Relaxed structures: SrGa2

One point defect at a time was put into SrGa2: Ga vacancy; Sr vacancy; O interstitial. The perfect cell has 24 atoms. Its lattice was held, and the atoms relaxed.

A neutral Ga vacancy in SrGa2 (P6/mmm), 24-atom cell, relaxed in PBEsol (VASP):
{"group": "P-6m2", "cell": {"a": 8.583, "c": 9.424}, "sites": [["Ga", "1b", 0, 0, 0.5], ["Ga", "1e", "2/3", "1/3", 0], ["Ga", "1f", "2/3", "1/3", 0.5], ["Ga", "3j", 0.1706, 0.3412, 0], ["Ga", "3j", 0.5011, 0.0023, 0], ["Ga", "3k", 0.1663, 0.3326, 0.5], ["Ga", "3k", 0.5006, 0.0012, 0.5], ["Sr", "2h", "1/3", "2/3", 0.2538], ["Sr", "6n", 0.3323, 0.1662, 0.2452]]}

A neutral Sr vacancy in SrGa2 (P6/mmm), 24-atom cell, relaxed in PBEsol (VASP):
{"group": "P6/mmm", "cell": {"a": 8.583, "c": 9.424}, "sites": [["Ga", "4h", "1/3", "2/3", 0.2488], ["Ga", "12o", 0.1661, 0.3322, 0.2493], ["Sr", "1b", 0, 0, 0.5], ["Sr", "3f", 0, 0.5, 0], ["Sr", "3g", 0, 0.5, 0.5]]}

A neutral O interstitial in SrGa2 (P6/mmm), 24-atom cell, relaxed in PBEsol (VASP):
{"group": "P3m1", "cell": {"a": 8.583, "c": 9.424}, "sites": [["Ga", "1a", 0, 0, 0.2581], ["Ga", "1a", 0, 0, 0.7274], ["Ga", "1b", "1/3", "2/3", 0.2594], ["Ga", "1b", "1/3", "2/3", 0.7516], ["Ga", "3d", 0.0008, 0.5004, 0.7559], ["Ga", "3d", 0.0009, 0.5005, 0.2385], ["Ga", "3d", 0.3345, 0.1673, 0.7384], ["Ga", "3d", 0.3452, 0.1726, 0.2721], ["O", "1a", 0, 0, 0.0511], ["Sr", "1c", "2/3", "1/3", 0.5092], ["Sr", "1c", "2/3", "1/3", 0.9995], ["Sr", "3d", 0.1568, 0.3137, 0.002], ["Sr", "3d", 0.1692, 0.3385, 0.4963]]}
